Ti3In3Al2 (P-62m)

The starting structure is a calculated one from the Alexandria database (agm002133749).

How was it computed?
r2SCAN: meta-GGA DFT (our DFT code), gave the structure
HSE06: hybrid DFT (our DFT code), at the r2SCAN geometry
PBEsol: plane-wave DFT (our DFT code), relaxed for itself
PET-OMat-S: machine-learned potential, relaxed for itself

Computing times, on virtual CPUs of a shared AMD EPYC server
Method | k-points | One run
r2SCAN (our DFT code) | 6×6×12 | 52 s on 1 CPU
r2SCAN (VASP) | 6×6×12 | not given
PBEsol (our DFT code) | 6×6×12 | 34 s on 1 CPU
MS0 (VASP) | 6×6×12 | not given
r2SCAN+rVV10 (our DFT code) | 6×6×12 | 55 s on 2 CPUs
HSE06 (our DFT code) | 6×6×11 | 50 s on 8 CPUs
HSE12s (our DFT code) | 6×6×11 | 42 s on 8 CPUs
PET-OMat-S | n/a | under 1 s on 1 CPU
One run is the wall time to compute the 8-atom cell from scratch, at fixed geometry with those k-points, plus any analysis of its bands, orbitals and charges, which differs between methods.

HSE06 tends to make a metal's bands too wide and its moments too large, so a GGA is often nearer to measurement. The density of states is a broadened average over interpolated bands, and can be 20% or more from the value at the Fermi level itself.

What does the calculation predict?
Formation energy (eV/atom): r2SCAN gives −0.267, PBEsol gives −0.235, PET-OMat-S gives −0.183
Volume per atom (Å³): r2SCAN gives 18.47, PBEsol gives 18.11, PET-OMat-S gives 18.85
Bulk modulus (GPa): PBEsol gives 100, PET-OMat-S gives 85
Density of states at E_F (states/eV per atom): r2SCAN gives 0.81, HSE06 gives 0.62, PBEsol gives 0.88
Shear modulus (GPa): PBEsol gives 67, PET-OMat-S gives 50
Debye temperature from elasticity (K): PBEsol gives 412, PET-OMat-S gives 359
Highest phonon at Γ (cm⁻¹): PBEsol gives 323, PET-OMat-S gives 298

It has no band gap in r2SCAN, and the states at the Fermi level are mainly Ti d. It has none in HSE06 or HSE12s either.

What is known of its stability?
At 0 K, PBEsol finds no imaginary vibration at the zone centre, though PET-OMat-S finds it unstable, with imaginary vibration in a supercell of 32 atoms (down to 31i cm⁻¹).

Where are the atoms?
The crystal is hexagonal (P-62m). Its primitive cell in extended XYZ format, in Å:
8
Lattice="7.4338 0 0 -3.7169 6.4379 0 0 0 3.088" pbc="T T T"
Al 3.717 2.146 1.544
Al 0 4.292 1.544
Ti -2.231 3.863 0
Ti 4.461 0 0
Ti 1.486 2.574 0
In -0.904 1.565 1.544
In 1.808 0 1.544
In 2.813 4.872 1.544